Relaxed structures: TaNbN

In TaNbN, one N atom in 9 (site 2 of 2) was replaced by B, C or Cl. All runs used one cell of 27 atoms, in which the atoms and the lattice relaxed.

B substituting for N (site 2 of 2) in TaNbN (P31m), 1 in 9, relaxed in r2SCAN (VASP):
{"group": "R3m", "cell": {"a": 9.224, "c": 14.895}, "sites": [["B", "3a", 0, 0, 0.9991], ["N", "3a", 0, 0, 0.3341], ["N", "3a", 0, 0, 0.6669], ["N", "18c", 0.0006, 0.3336, 0.8324], ["Nb", "9b", 0.2195, 0.4391, 0.5834], ["Nb", "9b", 0.2219, 0.4437, 0.2513], ["Nb", "9b", 0.2222, 0.1111, 0.2511], ["Ta", "9b", 0.1072, 0.5536, 0.7505], ["Ta", "9b", 0.1108, 0.2216, 0.7497], ["Ta", "9b", 0.1108, 0.5554, 0.0826]]}

B substituting for N (site 2 of 2) in TaNbN (P31m), 1 in 9, relaxed in PBEsol (VASP):
{"group": "R3m", "cell": {"a": 9.164, "c": 14.819}, "sites": [["B", "3a", 0, 0, 0.999], ["N", "3a", 0, 0, 0.3336], ["N", "3a", 0, 0, 0.6668], ["N", "18c", 0.0004, 0.3335, 0.8328], ["Nb", "9b", 0.2194, 0.4388, 0.583], ["Nb", "9b", 0.222, 0.444, 0.251], ["Nb", "9b", 0.2221, 0.1111, 0.2507], ["Ta", "9b", 0.107, 0.5535, 0.7506], ["Ta", "9b", 0.1108, 0.2216, 0.7499], ["Ta", "9b", 0.111, 0.5555, 0.0827]]}

Cl substituting for N (site 2 of 2) in TaNbN (P31m), 1 in 9, relaxed in r2SCAN (VASP):
{"group": "R3m", "cell": {"a": 9.3, "c": 15.007}, "sites": [["Cl", "3a", 0, 0, 0.9952], ["N", "3a", 0, 0, 0.3316], ["N", "3a", 0, 0, 0.6705], ["N", "18c", 0.0033, 0.3362, 0.1658], ["Nb", "9b", 0.2106, 0.4212, 0.5818], ["Nb", "9b", 0.217, 0.1085, 0.2484], ["Nb", "9b", 0.2207, 0.1104, 0.5871], ["Ta", "9b", 0.0931, 0.5465, 0.7531], ["Ta", "9b", 0.1091, 0.2181, 0.7522], ["Ta", "9b", 0.1109, 0.2218, 0.4134]]}

Cl substituting for N (site 2 of 2) in TaNbN (P31m), 1 in 9, relaxed in PBEsol (VASP):
{"group": "R3m", "cell": {"a": 9.24, "c": 14.901}, "sites": [["Cl", "3a", 0, 0, 0.9958], ["N", "3a", 0, 0, 0.3318], ["N", "3a", 0, 0, 0.6695], ["N", "18c", 0.0026, 0.3357, 0.1662], ["Nb", "9b", 0.2118, 0.4237, 0.5814], ["Nb", "9b", 0.2182, 0.1091, 0.2488], ["Nb", "9b", 0.2208, 0.1104, 0.5862], ["Ta", "9b", 0.0943, 0.5472, 0.7532], ["Ta", "9b", 0.1094, 0.2189, 0.7517], ["Ta", "9b", 0.1108, 0.2217, 0.4141]]}
